Orthorhombic HoCoGe from first principles

The starting structure is Materials Project mp-1095599.

VASP relaxed the atoms and the lattice in PBE, with PBE PAW potentials (Co, Ge_d, Ho_3), a 520 eV cutoff, Gaussian smearing of 0.1 eV and 4×6×4 k-points along the computed cell's own vectors. The spins are collinear and spin–orbit coupling is left out, so no moment has an orbital part. An atom's moment is the part within a sphere round it, so the atoms' moments needn't add up to the cell's.

Computing times, on virtual CPUs of a shared Intel Xeon server
Method | k-points | Work | Runs | Total CPU time
PBE (VASP) | 4×6×4 | 1 cell of 12 atoms, relaxed | 5 | 6.7 h
A total includes any relaxation, mostly from another method's geometry, and further runs for band edges, spin states, other properties or references, whose cells and meshes can differ.

The 4f electrons of Ho are frozen in the core, as in Ho³⁺, so no computed moment includes theirs. By Hund's rules the free ion has 10 μB, from spin and orbit together, and a crystal's field can lower that. The PBE formation energy is against the pure elements, each relaxed by the same method, and has no fitted corrections. In a test on known compounds, such values lay typically 0.05 eV per atom from measured enthalpies, and over 0.18 in one case of ten. It doesn't show whether the crystal is stable against other compounds.

Property | Method and value
Net spin moment of the 12-atom cell, without the 4f electrons of Ho | PBE gives 0.00 μB
Formation energy | PBE gives −0.669 eV/atom
Volume | PBE gives 17.29 Å³ per atom

In PBE the state given has no atom with a moment of 0.1 μB or more, and no gap or one of under 0.1 eV. Its spins started with sizes of 2.5 μB on Co. The crystal was first relaxed from a start with parallel spins, and two other patterns of signs were then tried at that geometry. Both ended with much the same moments as the first. An order that wasn't tried may lie lower. The relaxation kept the symmetry of the atoms and their starting spins. Any distortions of under 0.02 Å were then averaged out.

The crystal is orthorhombic (Pnma). Its 12-atom cell in JSON:
{"lattice_angstrom": [[6.8739, 0.0, 0.0], [0.0, 4.2297, 0.0], [0.0, 0.0, 7.1359]], "species": ["Co", "Co", "Co", "Co", "Ge", "Ge", "Ge", "Ge", "Ho", "Ho", "Ho", "Ho"], "fractional": [[0.6535, 0.25, 0.5658], [0.1535, 0.25, 0.9342], [0.3465, 0.75, 0.4342], [0.8465, 0.75, 0.0658], [0.2977, 0.25, 0.6028], [0.7977, 0.25, 0.8972], [0.7023, 0.75, 0.3972], [0.2023, 0.75, 0.1028], [0.488, 0.25, 0.1966], [0.988, 0.25, 0.3034], [0.512, 0.75, 0.8034], [0.012, 0.75, 0.6966]]}

Spin moments in μB, without the 4f electrons of Ho, in the same order of atoms:
PBE: 0.00 0.00 0.00 0.00 0.00 0.00 0.00 0.00 0.00 0.00 0.00 0.00

The measured lattice constant b is 4.208 Å at 295 K (Zhang et al., 2016), while PBE gives 4.230 Å. The measured lattice constant a is 6.863 Å at 295 K (Zhang et al., 2016), while PBE gives 6.874 Å. The measured lattice constant c is 7.259 Å at 295 K (Zhang et al., 2016), while PBE gives 7.136 Å. The measured saturation moment per atom is 2.833 μB at 5 K (Zhang et al., 2016; it includes the orbital moment).